LiAlPCl (P-6m2)

The starting structure is that of ZnS (P6_3mc), with Zn replaced by equal parts of Li and Al and S replaced by equal parts of P and Cl in one ordered arrangement.

How was it computed?
We optimised the atoms and lattice with plane-wave PBE in VASP, keeping the symmetry. We then ran r2SCAN (VASP) on the result. For comparison we relaxed it with the machine-learned potential PET-OMat-S and WC (GPAW).

Computing times, on virtual CPUs of a shared server
Method | k-points | One run
PBE (VASP) | 9×9×8 | not given
WC (GPAW) | 9×9×8 | 58 s on 2 CPUs
r2SCAN (VASP) | 9×9×8 | not given
PET-OMat-S | n/a | under 1 s on 1 CPU
One run is the wall time to compute the 4-atom cell from scratch, at fixed geometry with those k-points, plus any analysis of its bands, orbitals and charges, which differs between methods.

A machine-learned potential finds that this structure, once disturbed, distorts and gains at least 432 meV per atom. The density of states is a broadened average over interpolated bands, and can be 20% or more from the value at the Fermi level itself. The orbitals' densities at the program's own Fermi level add up to more than the PBE density of states. Two such values in three are over 10% too low, and some by half. The formation energy's elemental references include orthorhombic P. The Fermi velocity is from interpolated bands, which at times puts it 10 to 20% too low.

What does the calculation predict?
Property | Method and value
Formation energy (eV/atom) | PBE gives −0.484, PET-OMat-S gives −0.546, WC gives −0.483
Volume per atom (Å³) | PBE gives 21.91, PET-OMat-S gives 22.20, WC gives 20.95
Density of states at E_F (states/eV per atom) | PBE gives 0.15, r2SCAN gives 0.06, WC gives 0.16
Highest phonon at Γ (cm⁻¹) | PET-OMat-S gives 534
Mean Fermi velocity (10⁵ m/s) | WC gives 2.8

It has no band gap in PBE, and the states at the Fermi level are mainly P p.

What is known of its stability?
At 0 K, local-orbital PBEsol in the program CP2K finds it unstable, with imaginary vibration at the zone centre (down to 146i cm⁻¹).

Where are the atoms?
The crystal is hexagonal (P-6m2). Its primitive cell in extended XYZ format, in Å:
4
Lattice="4.7303 0 0 -2.3652 4.0966 0 0 0 4.5231" pbc="T T T"
Li 0 2.731 4.24
Al 2.365 1.366 1.979
P 2.365 1.366 4.24
Cl 0 2.731 1.979